Relaxed structures: Fe6CoPt2Ni

The amount of Cu in Fe6CoPt2Ni was varied, by putting it in place of one Fe atom (next to 4 Fe and 8 Pt) in cells of 20 and 10 atoms. In each cell the atoms and the lattice relaxed.

Cu substituting for Fe (next to 4 Fe and 8 Pt) in Fe6CoPt2Ni (P4mm), 8.33% Cu, spin-polarized, relaxed in PBEsol:
20
Lattice="-2.7262 2.7262 0 -2.7262 -2.7262 0 2.7262 0 16.1649" pbc="T T T"
Fe -1.363 -1.363 0.033
Fe -1.363 1.363 0.033
Fe -2.726 0 1.498
Fe 0 0 1.505
Co -1.363 -1.363 2.933
Co -1.363 1.363 2.933
Fe -2.726 0 4.402
Fe 0 0 4.451
Pt -1.363 -1.363 6.241
Pt -1.363 1.363 6.241
Fe -2.726 0 8.049
Cu 0 0 8.05
Pt -1.363 -1.363 9.864
Pt -1.363 1.363 9.864
Fe 0 0 11.649
Fe -2.726 0 11.687
Ni -1.363 -1.363 13.276
Ni -1.363 1.363 13.276
Fe 0 0 14.745
Fe -2.726 0 14.752

Cu substituting for Fe (next to 4 Fe and 8 Pt) in Fe6CoPt2Ni (P4mm), 16.7% Cu, spin-polarized, relaxed in PBEsol:
10
Lattice="2.7391 0 0 0 2.7391 0 0 0 15.968" pbc="T T T"
Fe 1.37 1.37 0.031
Fe 0 0 1.491
Co 1.37 1.37 2.914
Fe 0 0 4.398
Pt 1.37 1.37 6.157
Cu 0 0 7.951
Pt 1.37 1.37 9.751
Fe 0 0 11.5
Ni 1.37 1.37 13.103
Fe 0 0 14.56
